Relaxed structures: Ga3AlAs4

In Ga3AlAs4, a fraction x of the As atoms was replaced by Sb. Every composition used one cell of 8 atoms with 4 of these sites, and the atoms and the lattice relaxed.

Ga3AlAs4 (Pm), relaxed in r2SCAN (our DFT code):
{"group": "Pm", "cell": {"a": 6.588, "b": 3.999, "c": 6.921, "beta": 90.02}, "sites": [["Al", "1b", 0.9994, 0.5, 0.3328], ["As", "1a", 0.374, 0, 0.8333], ["As", "1a", 0.8742, 0, 0.167], ["As", "1b", 0.3736, 0.5, 0.3332], ["As", "1b", 0.8741, 0.5, 0.6666], ["Ga", "1a", 0.5007, 0, 0.1666], ["Ga", "1a", 0.9997, 0, 0.8337], ["Ga", "1b", 0.5003, 0.5, 0.6668]]}

Ga3AlAs4 (Pm), relaxed in LDA (CP2K):
{"group": "Pm", "cell": {"a": 6.532, "b": 3.967, "c": 6.863, "beta": 90.02}, "sites": [["Al", "1b", 0.9993, 0.5, 0.3329], ["As", "1a", 0.374, 0, 0.8332], ["As", "1a", 0.8744, 0, 0.1672], ["As", "1b", 0.3735, 0.5, 0.333], ["As", "1b", 0.8742, 0.5, 0.6666], ["Ga", "1a", 0.5007, 0, 0.1665], ["Ga", "1a", 0.9997, 0, 0.8338], ["Ga", "1b", 0.5003, 0.5, 0.6668]]}

Ga3AlSbAs3 (Pm), relaxed in r2SCAN (our DFT code):
{"group": "Pm", "cell": {"a": 6.724, "b": 4.081, "c": 7.065, "beta": 90.01}, "sites": [["Al", "1b", 0.0041, 0.5, 0.3334], ["As", "1a", 0.8763, 0, 0.1723], ["As", "1b", 0.375, 0.5, 0.3314], ["As", "1b", 0.8726, 0.5, 0.6624], ["Ga", "1a", 0.5079, 0, 0.1802], ["Ga", "1a", 0.9806, 0, 0.8345], ["Ga", "1b", 0.5077, 0.5, 0.6516], ["Sb", "1a", 0.3718, 0, 0.8342]]}

Ga3AlSbAs3 (Pm), relaxed in PBEsol (our DFT code):
{"group": "Pm", "cell": {"a": 6.707, "b": 4.074, "c": 7.05, "beta": 90.01}, "sites": [["Al", "1b", 0.0044, 0.5, 0.3335], ["As", "1a", 0.8764, 0, 0.1723], ["As", "1b", 0.3754, 0.5, 0.3309], ["As", "1b", 0.8727, 0.5, 0.6629], ["Ga", "1a", 0.5081, 0, 0.18], ["Ga", "1a", 0.9802, 0, 0.8347], ["Ga", "1b", 0.5074, 0.5, 0.6514], ["Sb", "1a", 0.3715, 0, 0.8343]]}

Ga3AlSb2As2 (Pm), relaxed in r2SCAN (our DFT code):
{"group": "Pm", "cell": {"a": 6.864, "b": 4.165, "c": 7.211, "beta": 90.06}, "sites": [["Al", "1b", 0.9858, 0.5, 0.3169], ["As", "1a", 0.3741, 0, 0.8384], ["As", "1a", 0.8741, 0, 0.1621], ["Ga", "1a", 0.0126, 0, 0.8471], ["Ga", "1a", 0.513, 0, 0.1534], ["Ga", "1b", 0.4884, 0.5, 0.6816], ["Sb", "1b", 0.3738, 0.5, 0.3303], ["Sb", "1b", 0.8741, 0.5, 0.6703]]}

Ga3AlSb2As2 (Pm), relaxed in PBEsol (our DFT code):
{"group": "Pm", "cell": {"a": 6.84, "b": 4.156, "c": 7.191, "beta": 90.06}, "sites": [["Al", "1b", 0.9855, 0.5, 0.3171], ["As", "1a", 0.3743, 0, 0.8382], ["As", "1a", 0.8741, 0, 0.1619], ["Ga", "1a", 0.0128, 0, 0.847], ["Ga", "1a", 0.513, 0, 0.1534], ["Ga", "1b", 0.4881, 0.5, 0.6816], ["Sb", "1b", 0.3741, 0.5, 0.3303], ["Sb", "1b", 0.8741, 0.5, 0.6705]]}

Ga3AlSb2As2 (Pm), relaxed in LDA (CP2K):
{"group": "Pm", "cell": {"a": 6.79, "b": 4.125, "c": 7.131, "beta": 90.06}, "sites": [["Al", "1b", 0.9862, 0.5, 0.3178], ["As", "1a", 0.3742, 0, 0.8379], ["As", "1a", 0.8743, 0, 0.1626], ["Ga", "1a", 0.0122, 0, 0.8465], ["Ga", "1a", 0.5127, 0, 0.1539], ["Ga", "1b", 0.4885, 0.5, 0.6808], ["Sb", "1b", 0.3738, 0.5, 0.33], ["Sb", "1b", 0.8741, 0.5, 0.6705]]}

Ga3AlSb3As (Pm), relaxed in r2SCAN (our DFT code):
{"group": "Pm", "cell": {"a": 7.008, "b": 4.253, "c": 7.37, "beta": 90.01}, "sites": [["Al", "1b", 0.994, 0.5, 0.666], ["As", "1a", 0.3756, 0, 0.1677], ["Ga", "1a", 0.0202, 0, 0.1661], ["Ga", "1a", 0.4926, 0, 0.849], ["Ga", "1b", 0.4937, 0.5, 0.3193], ["Sb", "1a", 0.8707, 0, 0.8394], ["Sb", "1b", 0.3734, 0.5, 0.6661], ["Sb", "1b", 0.8757, 0.5, 0.3265]]}

Ga3AlSb3As (Pm), relaxed in PBEsol (our DFT code):
{"group": "Pm", "cell": {"a": 6.98, "b": 4.239, "c": 7.348, "beta": 90.03}, "sites": [["Al", "1b", 0.9937, 0.5, 0.6655], ["As", "1a", 0.3759, 0, 0.1683], ["Ga", "1a", 0.0206, 0, 0.1662], ["Ga", "1a", 0.4922, 0, 0.8493], ["Ga", "1b", 0.4937, 0.5, 0.3194], ["Sb", "1a", 0.8705, 0, 0.8398], ["Sb", "1b", 0.3739, 0.5, 0.6659], ["Sb", "1b", 0.8755, 0.5, 0.3257]]}

Ga3AlSb4 (Pm), relaxed in LDA (CP2K):
{"group": "Pm", "cell": {"a": 7.052, "b": 4.278, "c": 7.402, "beta": 90.02}, "sites": [["Al", "1b", 0.9998, 0.5, 0.3332], ["Ga", "1a", 0.5004, 0, 0.1661], ["Ga", "1a", 0.9998, 0, 0.8335], ["Ga", "1b", 0.5001, 0.5, 0.6672], ["Sb", "1a", 0.3736, 0, 0.8331], ["Sb", "1a", 0.8735, 0, 0.1659], ["Sb", "1b", 0.3752, 0.5, 0.3332], ["Sb", "1b", 0.8736, 0.5, 0.6678]]}
